Relaxed structures: Mg4Ag3Ge

One point defect at a time was put into Mg4Ag3Ge: Mg vacancy (14-fold site); Ge vacancy; Ag vacancy (14-fold site). The perfect cell has 32 atoms. Its lattice was held, and the atoms relaxed.

A neutral Mg vacancy (14-fold site) in Mg4Ag3Ge (R-3m), 32-atom cell, relaxed in r2SCAN:
{"group": "R3m", "cell": {"a": 9.34, "c": 23.176}, "sites": [["Ag", "3a", 0, 0, 0.2534], ["Ag", "3a", 0, 0, 0.7392], ["Ag", "3a", 0, 0, 0.9986], ["Ag", "9b", 0.1676, 0.3353, 0.0803], ["Ag", "9b", 0.1685, 0.3369, 0.3339], ["Ag", "9b", 0.1765, 0.3529, 0.5855], ["Ge", "3a", 0, 0, 0.4966], ["Ge", "9b", 0.0074, 0.5037, 0.5031], ["Mg", "3a", 0, 0, 0.1266], ["Mg", "3a", 0, 0, 0.3745], ["Mg", "3a", 0, 0, 0.6191], ["Mg", "9b", 0.1669, 0.3339, 0.2088], ["Mg", "9b", 0.1679, 0.3359, 0.9591], ["Mg", "9b", 0.1681, 0.3362, 0.7093], ["Mg", "9b", 0.1713, 0.3425, 0.4587]]}

A neutral Mg vacancy (14-fold site) in Mg4Ag3Ge (R-3m), 32-atom cell, relaxed in PBEsol:
{"group": "R3m", "cell": {"a": 9.304, "c": 22.997}, "sites": [["Ag", "3a", 0, 0, 0.2541], ["Ag", "3a", 0, 0, 0.7453], ["Ag", "3a", 0, 0, 0.9993], ["Ag", "9b", 0.0008, 0.5004, 0.7472], ["Ag", "9b", 0.1669, 0.3337, 0.3333], ["Ag", "9b", 0.1758, 0.3516, 0.5836], ["Ge", "3a", 0, 0, 0.4987], ["Ge", "9b", 0.0168, 0.5084, 0.503], ["Mg", "3a", 0, 0, 0.1271], ["Mg", "3a", 0, 0, 0.3752], ["Mg", "3a", 0, 0, 0.6223], ["Mg", "9b", 0.0014, 0.5007, 0.8755], ["Mg", "9b", 0.1668, 0.3337, 0.9592], ["Mg", "9b", 0.1669, 0.3338, 0.7082], ["Mg", "9b", 0.1681, 0.3362, 0.4573]]}

A neutral Ge vacancy in Mg4Ag3Ge (R-3m), 32-atom cell, relaxed in r2SCAN:
{"group": "R-3m", "cell": {"a": 9.34, "c": 23.176}, "sites": [["Ag", "3b", 0, 0, 0.5], ["Ag", "6c", 0, 0, 0.2455], ["Ag", "9d", 0, 0.5, 0.5], ["Ag", "18h", 0.0024, 0.5012, 0.7538], ["Ge", "9e", 0, 0.5, 0], ["Mg", "6c", 0, 0, 0.1224], ["Mg", "6c", 0, 0, 0.3757], ["Mg", "18h", 0.0006, 0.5003, 0.1243], ["Mg", "18h", 0.0098, 0.5049, 0.6261]]}

A neutral Ge vacancy in Mg4Ag3Ge (R-3m), 32-atom cell, relaxed in PBEsol:
{"group": "R-3m", "cell": {"a": 9.304, "c": 22.997}, "sites": [["Ag", "3b", 0, 0, 0.5], ["Ag", "6c", 0, 0, 0.2474], ["Ag", "9d", 0, 0.5, 0.5], ["Ag", "18h", 0.0004, 0.5002, 0.7534], ["Ge", "9e", 0, 0.5, 0], ["Mg", "6c", 0, 0, 0.1231], ["Mg", "6c", 0, 0, 0.3759], ["Mg", "18h", 0.0006, 0.5003, 0.8753], ["Mg", "18h", 0.0116, 0.5058, 0.6258]]}

A neutral Ag vacancy (14-fold site) in Mg4Ag3Ge (R-3m), 32-atom cell, relaxed in r2SCAN:
{"group": "R3m", "cell": {"a": 9.34, "c": 23.176}, "sites": [["Ag", "3a", 0, 0, 0.0013], ["Ag", "3a", 0, 0, 0.2619], ["Ag", "9b", 0.0043, 0.5022, 0.7436], ["Ag", "9b", 0.0063, 0.5031, 0.2543], ["Ag", "9b", 0.0077, 0.5038, 0.999], ["Ge", "3a", 0, 0, 0.5046], ["Ge", "9b", 0.0024, 0.5012, 0.4978], ["Mg", "3a", 0, 0, 0.1245], ["Mg", "3a", 0, 0, 0.3805], ["Mg", "3a", 0, 0, 0.6311], ["Mg", "3a", 0, 0, 0.876], ["Mg", "9b", 0.0042, 0.5021, 0.6227], ["Mg", "9b", 0.0047, 0.5024, 0.8748], ["Mg", "9b", 0.01, 0.505, 0.3756], ["Mg", "9b", 0.1673, 0.3346, 0.4569]]}

A neutral Ag vacancy (14-fold site) in Mg4Ag3Ge (R-3m), 32-atom cell, relaxed in PBEsol:
{"group": "R3m", "cell": {"a": 9.304, "c": 22.997}, "sites": [["Ag", "3a", 0, 0, 0.0018], ["Ag", "3a", 0, 0, 0.2598], ["Ag", "9b", 0.0039, 0.5019, 0.7453], ["Ag", "9b", 0.0062, 0.5031, 0.2529], ["Ag", "9b", 0.008, 0.504, 0.9987], ["Ge", "3a", 0, 0, 0.5041], ["Ge", "9b", 0.002, 0.501, 0.4984], ["Mg", "3a", 0, 0, 0.1249], ["Mg", "3a", 0, 0, 0.3794], ["Mg", "3a", 0, 0, 0.6316], ["Mg", "3a", 0, 0, 0.8763], ["Mg", "9b", 0.004, 0.502, 0.8749], ["Mg", "9b", 0.0045, 0.5022, 0.6237], ["Mg", "9b", 0.0089, 0.5045, 0.375], ["Mg", "9b", 0.1682, 0.3363, 0.4563]]}
